AlGa3Te3Se (Cm)

AlGa3Te3Se was built from InGa3Te3Se (P3m1; itself made from GaTe by substitution) by replacing In by Al.

How was it computed?
Structure relaxed by HSE06+D3 in the program VASP. Relaxed separately: r2SCAN+D3(BJ) (VASP) and the machine-learned potential MACE-MPA-0+D3(BJ).

Computing times, on virtual CPUs of a shared Intel Xeon server
Method | k-points | One run
HSE06+D3 (VASP) | 4×4×1 | 6.1 min on 6 CPUs
r2SCAN+D3(BJ) (VASP) | 8×8×2 | 3.6 min on 2 CPUs
r2SCAN+D3(BJ) (VASP, second run) | 8×8×2 | 28 min on 1 CPU
PBE0 (VASP) | 4×4×1 | 6.2 min on 4 CPUs
MACE-MPA-0+D3(BJ) | n/a | under 1 s on 1 CPU
One run is the wall time to compute the 8-atom cell from scratch, at fixed geometry with those k-points, plus any analysis of its bands, orbitals and charges, which differs between methods. Semilocal runs correct the energies, forces and stresses of HSE06+D3 (VASP) for a coarse k-mesh, and a single run's time leaves them out.

To within 0.02 Å, the relaxed crystal has the higher symmetry P3m1. In a test of crystals so near a higher symmetry, about one in twenty had stopped over 1 meV per atom short of its minimum. Spin-orbit coupling is left out of the properties listed below, though the crystal holds Te. HSE06+D3 (VASP): In tests on layered crystals, this functional mostly had a layer's own lattice within 1%, but put the layers 2 to 3% too far apart. The HSE06+D3 k-mesh is coarse, which can put its gap about 0.05 eV off.

Where are the atoms?
data_AlGa3Te3Se
_symmetry_space_group_name_H-M 'Cm'
_symmetry_Int_Tables_number 8
_cell_length_a 6.917
_cell_length_b 3.993
_cell_length_c 17.092
_cell_angle_alpha 90
_cell_angle_beta 90
_cell_angle_gamma 90
loop_
_atom_site_label
_atom_site_fract_x
_atom_site_fract_y
_atom_site_fract_z
Ga1 0.6671 0 0.1818
Ga2 0.9996 0 0.8152
Ga3 0.6671 0 0.3247
Se1 0.6662 0 0.6109
Al1 0.9996 0 0.6697
Te1 0.6663 0 0.8912
Te2 0.0004 0 0.4003
Te3 0.0004 0 0.1063

What does the calculation predict?
Method | Band gap (eV) | Formation energy (eV/atom) | Volume per atom (Å³) | Bulk modulus (GPa)
HSE06+D3 | 1.44 | n/a | 29.50 | n/a
r2SCAN+D3(BJ) | 0.95 | −0.498 | 28.93 | n/a
MACE-MPA-0+D3(BJ) | n/a | −0.405 | 27.94 | 34

In HSE06+D3 the gap is indirect. PBE0 typically makes a semiconductor's gap 0.5 eV too wide. The hybrid PBE0 in the program VASP disagrees on the band gap, giving 2.06 eV. Rev-vdW-DF2 in the program VASP disagrees on the band gap, giving 0.49 eV.

What is known of its stability?
At 0 K, MACE-MPA-0+D3(BJ) finds no imaginary vibration in a supercell of 32 atoms.